Relaxed structures: Ta3V7Ge6

In Ta3V7Ge6, one Ge atom in 12 (next to 2 Ge, 2 Ta and 7 V) was replaced by C or In. All runs used one cell of 32 atoms, in which the atoms and the lattice relaxed.

Ta3V7Ge6 (P-62m), relaxed in r2SCAN:
{"group": "P-62m", "cell": {"a": 7.39, "c": 4.952}, "sites": [["Ge", "3f", 0, 0.5917, 0], ["Ge", "3g", 0, 0.3809, 0.5], ["Ta", "3f", 0, 0.2231, 0], ["V", "3g", 0, 0.7297, 0.5], ["V", "4h", "1/3", "2/3", 0.2565]]}

Ta3V7Ge6 (P-62m), relaxed in HSE06:
{"group": "P-62m", "cell": {"a": 7.379, "c": 4.918}, "sites": [["Ge", "3f", 0, 0.5918, 0], ["Ge", "3g", 0, 0.3803, 0.5], ["Ta", "3f", 0, 0.2227, 0], ["V", "3g", 0, 0.7289, 0.5], ["V", "4h", "1/3", "2/3", 0.2584]]}

C substituting for Ge (next to 2 Ge, 2 Ta and 7 V) in Ta3V7Ge6 (P-62m), 1 in 12, relaxed in r2SCAN:
{"group": "Amm2", "cell": {"a": 9.862, "b": 12.657, "c": 7.344}, "sites": [["C", "2b", 0.5, 0, 0.3639], ["Ge", "2a", 0, 0, 0.3737], ["Ge", "4c", 0.2445, 0, 0.5964], ["Ge", "4d", 0, 0.1925, 0.8052], ["Ge", "4e", 0.5, 0.1892, 0.8167], ["Ge", "8f", 0.2523, 0.2054, 0.204], ["Ta", "4c", 0.2736, 0, 0.2347], ["Ta", "8f", 0.2475, 0.112, 0.8912], ["V", "2a", 0, 0, 0.7283], ["V", "2b", 0.5, 0, 0.7042], ["V", "4d", 0, 0.1342, 0.1278], ["V", "4e", 0.5, 0.1263, 0.153], ["V", "8f", 0.1222, 0.1666, 0.4992], ["V", "8f", 0.3819, 0.1576, 0.4962]]}

C substituting for Ge (next to 2 Ge, 2 Ta and 7 V) in Ta3V7Ge6 (P-62m), 1 in 12, relaxed in PBEsol:
{"group": "Amm2", "cell": {"a": 9.817, "b": 12.578, "c": 7.3}, "sites": [["C", "2a", 0, 0, 0.3703], ["Ge", "2b", 0.5, 0, 0.376], ["Ge", "4c", 0.2559, 0, 0.5957], ["Ge", "4d", 0, 0.1899, 0.8159], ["Ge", "4e", 0.5, 0.1932, 0.8045], ["Ge", "8f", 0.2475, 0.2058, 0.2039], ["Ta", "4c", 0.2267, 0, 0.235], ["Ta", "8f", 0.2524, 0.1119, 0.8908], ["V", "2a", 0, 0, 0.7039], ["V", "2b", 0.5, 0, 0.7309], ["V", "4d", 0, 0.1245, 0.153], ["V", "4e", 0.5, 0.1328, 0.1268], ["V", "8f", 0.118, 0.1572, 0.4959], ["V", "8f", 0.3776, 0.1667, 0.4988]]}

C substituting for Ge (next to 2 Ge, 2 Ta and 7 V) in Ta3V7Ge6 (P-62m), 1 in 12, relaxed in HSE06:
{"group": "Amm2", "cell": {"a": 9.798, "b": 12.64, "c": 7.33}, "sites": [["C", "2a", 0, 0, 0.3677], ["Ge", "2b", 0.5, 0, 0.3712], ["Ge", "4c", 0.2556, 0, 0.5965], ["Ge", "4d", 0, 0.1891, 0.8178], ["Ge", "4e", 0.5, 0.1927, 0.804], ["Ge", "8f", 0.2473, 0.2051, 0.2039], ["Ta", "4c", 0.2238, 0, 0.2348], ["Ta", "8f", 0.254, 0.112, 0.8912], ["V", "2a", 0, 0, 0.7055], ["V", "2b", 0.5, 0, 0.7259], ["V", "4d", 0, 0.1262, 0.1538], ["V", "4e", 0.5, 0.1347, 0.1263], ["V", "8f", 0.1174, 0.157, 0.4964], ["V", "8f", 0.3786, 0.1664, 0.4993]]}

In substituting for Ge (next to 2 Ge, 2 Ta and 7 V) in Ta3V7Ge6 (P-62m), 1 in 12, relaxed in r2SCAN:
{"group": "Amm2", "cell": {"a": 9.937, "b": 12.875, "c": 7.434}, "sites": [["Ge", "2b", 0.5, 0, 0.389], ["Ge", "4c", 0.2469, 0, 0.5911], ["Ge", "4d", 0, 0.1918, 0.8032], ["Ge", "4e", 0.5, 0.1901, 0.8124], ["Ge", "8f", 0.2506, 0.2028, 0.2054], ["In", "2a", 0, 0, 0.3759], ["Ta", "4c", 0.2631, 0, 0.2182], ["Ta", "8f", 0.2482, 0.112, 0.8881], ["V", "2a", 0, 0, 0.7396], ["V", "2b", 0.5, 0, 0.7329], ["V", "4d", 0, 0.1405, 0.1209], ["V", "4e", 0.5, 0.1344, 0.1399], ["V", "8f", 0.1242, 0.1719, 0.5028], ["V", "8f", 0.378, 0.1668, 0.5014]]}

In substituting for Ge (next to 2 Ge, 2 Ta and 7 V) in Ta3V7Ge6 (P-62m), 1 in 12, relaxed in PBEsol:
{"group": "Amm2", "cell": {"a": 9.888, "b": 12.802, "c": 7.387}, "sites": [["Ge", "2a", 0, 0, 0.3911], ["Ge", "4c", 0.2528, 0, 0.5908], ["Ge", "4d", 0, 0.191, 0.8113], ["Ge", "4e", 0.5, 0.1927, 0.8024], ["Ge", "8f", 0.2493, 0.203, 0.2055], ["In", "2b", 0.5, 0, 0.378], ["Ta", "4c", 0.2367, 0, 0.2179], ["Ta", "8f", 0.2519, 0.1123, 0.888], ["V", "2a", 0, 0, 0.7361], ["V", "2b", 0.5, 0, 0.7426], ["V", "4d", 0, 0.1334, 0.1389], ["V", "4e", 0.5, 0.1393, 0.1198], ["V", "8f", 0.1223, 0.1668, 0.5014], ["V", "8f", 0.3756, 0.1719, 0.5026]]}

In substituting for Ge (next to 2 Ge, 2 Ta and 7 V) in Ta3V7Ge6 (P-62m), 1 in 12, relaxed in HSE06:
{"group": "Amm2", "cell": {"a": 9.867, "b": 12.845, "c": 7.429}, "sites": [["Ge", "2a", 0, 0, 0.3902], ["Ge", "4c", 0.2533, 0, 0.5916], ["Ge", "4d", 0, 0.19, 0.8132], ["Ge", "4e", 0.5, 0.1919, 0.8025], ["Ge", "8f", 0.2495, 0.2026, 0.2054], ["In", "2b", 0.5, 0, 0.3735], ["Ta", "4c", 0.236, 0, 0.219], ["Ta", "8f", 0.2526, 0.1117, 0.8884], ["V", "2a", 0, 0, 0.7328], ["V", "2b", 0.5, 0, 0.7365], ["V", "4d", 0, 0.1343, 0.1405], ["V", "4e", 0.5, 0.1409, 0.1196], ["V", "8f", 0.1215, 0.1668, 0.5017], ["V", "8f", 0.3765, 0.1718, 0.5032]]}
